Ti3Nb2CN4 (Cm)

The starting structure is that of TiN (Fm-3m), with 2/5 of the Ti replaced by Nb and 1/5 of the N replaced by C in one ordered arrangement.

We optimised the atoms and lattice with plane-wave r2SCAN, keeping the symmetry. For comparison we relaxed it with the machine-learned potential PET-MAD-S 1.6.

Computing times, on virtual CPUs of a shared Intel Xeon (Granite Rapids) server
Method | k-points | One run
r2SCAN | 11×11×11 | 2.1 min on 8 CPUs
r2SCAN+SOC | 11×11×11 | 8.1 min on 8 CPUs
PET-MAD-S 1.6 | n/a | under 1 s on 1 CPU
One run is the wall time to compute the 10-atom cell from scratch, at fixed geometry with those k-points, plus any analysis of its bands, orbitals and charges, which differs between methods.

The formation energy's elemental references include diamond-cubic C. The density of states is a broadened average over interpolated bands, and can be 20% or more from the value at the Fermi level itself. The k-mesh alone can make changes of about 3% in the density of states, so its trend here is hardly resolved.

Monoclinic, Cm (No. 8), with a = 10.145 Å, b = 3.062 Å, c = 7.515 Å, β = 119.7°
C 2a (0.0001, 0, 0.513)
N 2a (0.4010, 0, 0.086), 2a (0.1997, 0, 0.297), 2a (0.8019, 0, 0.706), 2a (0.5974, 0, 0.899)
Ti 2a (0.9960, 0, 0.996), 2a (0.4038, 0, 0.600), 2a (0.1960, 0, 0.796)
Nb 2a (0.8097, 0, 0.204), 2a (0.5945, 0, 0.404)

Method | Formation energy (eV/atom) | Bulk modulus (GPa) | Density of states within 0.4 eV of E_F (states/eV per atom)
r2SCAN | −1.513 | n/a | 0.38
PET-MAD-S 1.6 | −1.548 | 264 | n/a

At 0 K, PET-MAD-S 1.6 finds it unstable, with imaginary vibration in a supercell of 40 atoms (down to 35i cm⁻¹).